Relaxed structures: Ti3Cr3CN5

One point defect at a time was put into Ti3Cr3CN5: N vacancy (site 4 of 5); Cr vacancy (site 1 of 3); Cr vacancy (site 3 of 3). The perfect cell has 48 atoms. Its lattice was held, and the atoms relaxed.

Ti3Cr3CN5 (P3m1), spin-polarized, not the ground state, relaxed in r2SCAN+rVV10:
{"group": "P3m1", "cell": {"a": 2.982, "c": 14.485}, "sites": [["C", "1c", "2/3", "1/3", 0.4224], ["Cr", "1a", 0, 0, 0.8309], ["Cr", "1b", "1/3", "2/3", 0.497], ["Cr", "1c", "2/3", "1/3", 0.6633], ["N", "1a", 0, 0, 0.0813], ["N", "1a", 0, 0, 0.5885], ["N", "1b", "1/3", "2/3", 0.2496], ["N", "1b", "1/3", "2/3", 0.7527], ["N", "1c", "2/3", "1/3", 0.9148], ["Ti", "1a", 0, 0, 0.3376], ["Ti", "1b", "1/3", "2/3", 0.9972], ["Ti", "1c", "2/3", "1/3", 0.1648]]}

A neutral N vacancy (site 4 of 5) in Ti3Cr3CN5 (P3m1), 48-atom cell, spin-polarized, not the ground state, relaxed in r2SCAN:
{"group": "P3m1", "cell": {"a": 5.975, "c": 14.525}, "sites": [["C", "1c", "2/3", "1/3", 0.4231], ["C", "3d", 0.1667, 0.3334, 0.4225], ["Cr", "1a", 0, 0, 0.4975], ["Cr", "1b", "1/3", "2/3", 0.8306], ["Cr", "1c", "2/3", "1/3", 0.6646], ["Cr", "3d", 0.1695, 0.339, 0.6633], ["Cr", "3d", 0.339, 0.1695, 0.8334], ["Cr", "3d", 0.5002, 0.0003, 0.4959], ["N", "1a", 0, 0, 0.2492], ["N", "1b", "1/3", "2/3", 0.0809], ["N", "1b", "1/3", "2/3", 0.5902], ["N", "1c", "2/3", "1/3", 0.9118], ["N", "3d", 0.1658, 0.3316, 0.9131], ["N", "3d", 0.3306, 0.1653, 0.5911], ["N", "3d", 0.3335, 0.1668, 0.0806], ["N", "3d", 0.5, 0.0001, 0.2493], ["N", "3d", 0.5001, 0.0003, 0.7535], ["Ti", "1a", 0, 0, 0.9969], ["Ti", "1b", "1/3", "2/3", 0.3372], ["Ti", "1c", "2/3", "1/3", 0.1642], ["Ti", "3d", 0.0025, 0.5012, 0.997], ["Ti", "3d", 0.1666, 0.3332, 0.1645], ["Ti", "3d", 0.3331, 0.1665, 0.3374]]}

A neutral N vacancy (site 4 of 5) in Ti3Cr3CN5 (P3m1), 48-atom cell, spin-polarized, not the ground state, relaxed in PBEsol (doubtful):
{"group": "P3m1", "cell": {"a": 5.892, "c": 14.191}, "sites": [["C", "1c", "2/3", "1/3", 0.4311], ["C", "3d", 0.1678, 0.3356, 0.4287], ["Cr", "1a", 0, 0, 0.4971], ["Cr", "1b", "1/3", "2/3", 0.8303], ["Cr", "1c", "2/3", "1/3", 0.6595], ["Cr", "3d", 0.1749, 0.3497, 0.6605], ["Cr", "3d", 0.3557, 0.1778, 0.8343], ["Cr", "3d", 0.5024, 0.0049, 0.5073], ["N", "1a", 0, 0, 0.2518], ["N", "1b", "1/3", "2/3", 0.0776], ["N", "1b", "1/3", "2/3", 0.5908], ["N", "1c", "2/3", "1/3", 0.9096], ["N", "3d", 0.0001, 0.5, 0.2519], ["N", "3d", 0.1641, 0.3281, 0.9027], ["N", "3d", 0.3204, 0.1602, 0.5954], ["N", "3d", 0.3332, 0.1666, 0.0777], ["N", "3d", 0.5014, 0.0028, 0.7481], ["Ti", "1a", 0, 0, 0.9905], ["Ti", "1b", "1/3", "2/3", 0.3416], ["Ti", "1c", "2/3", "1/3", 0.1637], ["Ti", "3d", 0.0046, 0.5023, 0.9913], ["Ti", "3d", 0.1666, 0.3332, 0.1656], ["Ti", "3d", 0.3333, 0.1667, 0.3387]]}

A neutral N vacancy (site 4 of 5) in Ti3Cr3CN5 (P3m1), 48-atom cell, spin-polarized, not the ground state, relaxed in r2SCAN+rVV10:
{"group": "P3m1", "cell": {"a": 5.964, "c": 14.485}, "sites": [["C", "1c", "2/3", "1/3", 0.4236], ["C", "3d", 0.1667, 0.3334, 0.4227], ["Cr", "1a", 0, 0, 0.4979], ["Cr", "1b", "1/3", "2/3", 0.831], ["Cr", "1c", "2/3", "1/3", 0.6645], ["Cr", "3d", 0.0004, 0.5002, 0.4962], ["Cr", "3d", 0.1695, 0.339, 0.6636], ["Cr", "3d", 0.3385, 0.1692, 0.8332], ["N", "1a", 0, 0, 0.2492], ["N", "1b", "1/3", "2/3", 0.0808], ["N", "1b", "1/3", "2/3", 0.5903], ["N", "1c", "2/3", "1/3", 0.9113], ["N", "3d", 0.1657, 0.3315, 0.9127], ["N", "3d", 0.3304, 0.1652, 0.5911], ["N", "3d", 0.3335, 0.1668, 0.0805], ["N", "3d", 0.5001, 0.0001, 0.2493], ["N", "3d", 0.5002, 0.0003, 0.7532], ["Ti", "1a", 0, 0, 0.9967], ["Ti", "1b", "1/3", "2/3", 0.3372], ["Ti", "1c", "2/3", "1/3", 0.1643], ["Ti", "3d", 0.0023, 0.5012, 0.9967], ["Ti", "3d", 0.1666, 0.3332, 0.1645], ["Ti", "3d", 0.3331, 0.1666, 0.3375]]}

A neutral Cr vacancy (site 1 of 3) in Ti3Cr3CN5 (P3m1), 48-atom cell, spin-polarized, not the ground state, relaxed in r2SCAN:
{"group": "P3m1", "cell": {"a": 5.975, "c": 14.525}, "sites": [["C", "1c", "2/3", "1/3", 0.4249], ["C", "3d", 0.1714, 0.3429, 0.4222], ["Cr", "1b", "1/3", "2/3", 0.8283], ["Cr", "1c", "2/3", "1/3", 0.6578], ["Cr", "3d", 0.0022, 0.5011, 0.4959], ["Cr", "3d", 0.1643, 0.3286, 0.6577], ["Cr", "3d", 0.3339, 0.167, 0.8282], ["N", "1a", 0, 0, 0.2511], ["N", "1a", 0, 0, 0.751], ["N", "1b", "1/3", "2/3", 0.0817], ["N", "1b", "1/3", "2/3", 0.5871], ["N", "1c", "2/3", "1/3", 0.915], ["N", "3d", 0.0025, 0.5012, 0.7527], ["N", "3d", 0.1662, 0.3325, 0.9156], ["N", "3d", 0.3336, 0.1668, 0.0818], ["N", "3d", 0.3486, 0.1743, 0.5928], ["N", "3d", 0.5002, 0.0004, 0.2499], ["Ti", "1a", 0, 0, 0.9966], ["Ti", "1b", "1/3", "2/3", 0.3356], ["Ti", "1c", "2/3", "1/3", 0.1675], ["Ti", "3d", 0.0002, 0.5001, 0.9969], ["Ti", "3d", 0.1664, 0.3328, 0.1656], ["Ti", "3d", 0.3278, 0.1639, 0.3418]]}

A neutral Cr vacancy (site 1 of 3) in Ti3Cr3CN5 (P3m1), 48-atom cell, spin-polarized, not the ground state, relaxed in PBEsol (doubtful):
{"group": "P3m1", "cell": {"a": 5.892, "c": 14.191}, "sites": [["C", "1c", "2/3", "1/3", 0.432], ["C", "3d", 0.1689, 0.3378, 0.4287], ["Cr", "1b", "1/3", "2/3", 0.8282], ["Cr", "1c", "2/3", "1/3", 0.6848], ["Cr", "3d", 0.0187, 0.5094, 0.4988], ["Cr", "3d", 0.16, 0.32, 0.6502], ["Cr", "3d", 0.3378, 0.1689, 0.8248], ["N", "1a", 0, 0, 0.2527], ["N", "1a", 0, 0, 0.7456], ["N", "1b", "1/3", "2/3", 0.0801], ["N", "1b", "1/3", "2/3", 0.5933], ["N", "1c", "2/3", "1/3", 0.9088], ["N", "3d", 0.0097, 0.5048, 0.7515], ["N", "3d", 0.1651, 0.3302, 0.9096], ["N", "3d", 0.334, 0.167, 0.08], ["N", "3d", 0.3562, 0.1781, 0.5946], ["N", "3d", 0.5005, 0.001, 0.2524], ["Ti", "1a", 0, 0, 0.9936], ["Ti", "1b", "1/3", "2/3", 0.3346], ["Ti", "1c", "2/3", "1/3", 0.1678], ["Ti", "3d", 0.1664, 0.3329, 0.1647], ["Ti", "3d", 0.3302, 0.1651, 0.3436], ["Ti", "3d", 0.5001, 0.0002, 0.9939]]}

A neutral Cr vacancy (site 1 of 3) in Ti3Cr3CN5 (P3m1), 48-atom cell, spin-polarized, not the ground state, relaxed in r2SCAN+rVV10:
{"group": "P3m1", "cell": {"a": 5.964, "c": 14.485}, "sites": [["C", "1c", "2/3", "1/3", 0.4251], ["C", "3d", 0.1711, 0.3422, 0.4228], ["Cr", "1b", "1/3", "2/3", 0.8283], ["Cr", "1c", "2/3", "1/3", 0.6583], ["Cr", "3d", 0.0018, 0.5009, 0.4963], ["Cr", "3d", 0.1641, 0.3283, 0.6577], ["Cr", "3d", 0.3339, 0.1669, 0.8282], ["N", "1a", 0, 0, 0.2512], ["N", "1a", 0, 0, 0.7506], ["N", "1b", "1/3", "2/3", 0.0816], ["N", "1b", "1/3", "2/3", 0.5873], ["N", "1c", "2/3", "1/3", 0.9144], ["N", "3d", 0.0026, 0.5013, 0.7522], ["N", "3d", 0.1663, 0.3325, 0.9151], ["N", "3d", 0.3337, 0.1668, 0.0817], ["N", "3d", 0.3486, 0.1743, 0.5926], ["N", "3d", 0.5002, 0.0003, 0.2501], ["Ti", "1a", 0, 0, 0.9965], ["Ti", "1b", "1/3", "2/3", 0.3357], ["Ti", "1c", "2/3", "1/3", 0.1675], ["Ti", "3d", 0.0002, 0.5001, 0.9968], ["Ti", "3d", 0.1664, 0.3328, 0.1655], ["Ti", "3d", 0.328, 0.164, 0.3419]]}

A neutral Cr vacancy (site 3 of 3) in Ti3Cr3CN5 (P3m1), 48-atom cell, spin-polarized, not the ground state, relaxed in r2SCAN:
{"group": "P3m1", "cell": {"a": 5.975, "c": 14.525}, "sites": [["C", "1c", "2/3", "1/3", 0.4235], ["C", "3d", 0.1677, 0.3353, 0.4223], ["Cr", "1a", 0, 0, 0.5024], ["Cr", "1c", "2/3", "1/3", 0.6648], ["Cr", "3d", 0.1711, 0.3422, 0.6706], ["Cr", "3d", 0.3344, 0.1672, 0.8309], ["Cr", "3d", 0.5009, 0.0017, 0.5004], ["N", "1a", 0, 0, 0.2497], ["N", "1a", 0, 0, 0.7528], ["N", "1b", "1/3", "2/3", 0.0798], ["N", "1b", "1/3", "2/3", 0.5902], ["N", "1c", "2/3", "1/3", 0.9124], ["N", "3d", 0.161, 0.3219, 0.918], ["N", "3d", 0.3262, 0.1631, 0.5852], ["N", "3d", 0.3359, 0.168, 0.0812], ["N", "3d", 0.5, 0, 0.2494], ["N", "3d", 0.5134, 0.0268, 0.7445], ["Ti", "1a", 0, 0, 0.9971], ["Ti", "1b", "1/3", "2/3", 0.339], ["Ti", "1c", "2/3", "1/3", 0.1653], ["Ti", "3d", 0.0078, 0.5039, 0.9913], ["Ti", "3d", 0.1674, 0.3347, 0.1653], ["Ti", "3d", 0.3326, 0.1663, 0.3385]]}

A neutral Cr vacancy (site 3 of 3) in Ti3Cr3CN5 (P3m1), 48-atom cell, spin-polarized, not the ground state, relaxed in PBEsol:
{"group": "P3m1", "cell": {"a": 5.892, "c": 14.191}, "sites": [["C", "1b", "1/3", "2/3", 0.423], ["C", "3d", 0.3332, 0.1666, 0.4301], ["Cr", "1b", "1/3", "2/3", 0.6512], ["Cr", "1c", "2/3", "1/3", 0.4961], ["Cr", "3d", 0.0003, 0.5002, 0.8312], ["Cr", "3d", 0.1844, 0.3688, 0.5085], ["Cr", "3d", 0.315, 0.1575, 0.6754], ["N", "1a", 0, 0, 0.0772], ["N", "1a", 0, 0, 0.5892], ["N", "1b", "1/3", "2/3", 0.9058], ["N", "1c", "2/3", "1/3", 0.2515], ["N", "1c", "2/3", "1/3", 0.7476], ["N", "3d", 0.0026, 0.5013, 0.0782], ["N", "3d", 0.166, 0.332, 0.2516], ["N", "3d", 0.1771, 0.3541, 0.7433], ["N", "3d", 0.343, 0.1715, 0.9096], ["N", "3d", 0.5052, 0.0104, 0.5899], ["Ti", "1a", 0, 0, 0.3451], ["Ti", "1b", "1/3", "2/3", 0.1631], ["Ti", "1c", "2/3", "1/3", 0.9956], ["Ti", "3d", 0.0002, 0.5001, 0.3386], ["Ti", "3d", 0.1638, 0.3276, 0.9869], ["Ti", "3d", 0.3318, 0.1659, 0.1648]]}

A neutral Cr vacancy (site 3 of 3) in Ti3Cr3CN5 (P3m1), 48-atom cell, spin-polarized, not the ground state, relaxed in r2SCAN+rVV10:
{"group": "P3m1", "cell": {"a": 5.964, "c": 14.485}, "sites": [["C", "1c", "2/3", "1/3", 0.4238], ["C", "3d", 0.1676, 0.3352, 0.4226], ["Cr", "1a", 0, 0, 0.5024], ["Cr", "1c", "2/3", "1/3", 0.6649], ["Cr", "3d", 0.171, 0.3421, 0.6709], ["Cr", "3d", 0.3346, 0.1673, 0.8311], ["Cr", "3d", 0.5008, 0.0016, 0.5006], ["N", "1a", 0, 0, 0.2497], ["N", "1a", 0, 0, 0.7527], ["N", "1b", "1/3", "2/3", 0.0797], ["N", "1b", "1/3", "2/3", 0.5902], ["N", "1c", "2/3", "1/3", 0.9122], ["N", "3d", 0.1611, 0.3223, 0.9173], ["N", "3d", 0.3263, 0.1631, 0.5857], ["N", "3d", 0.3359, 0.168, 0.0809], ["N", "3d", 0.5, 0, 0.2495], ["N", "3d", 0.5129, 0.0259, 0.7447], ["Ti", "1a", 0, 0, 0.9971], ["Ti", "1b", "1/3", "2/3", 0.3387], ["Ti", "1c", "2/3", "1/3", 0.1651], ["Ti", "3d", 0.0078, 0.5039, 0.991], ["Ti", "3d", 0.1673, 0.3346, 0.1652], ["Ti", "3d", 0.3327, 0.1663, 0.3383]]}
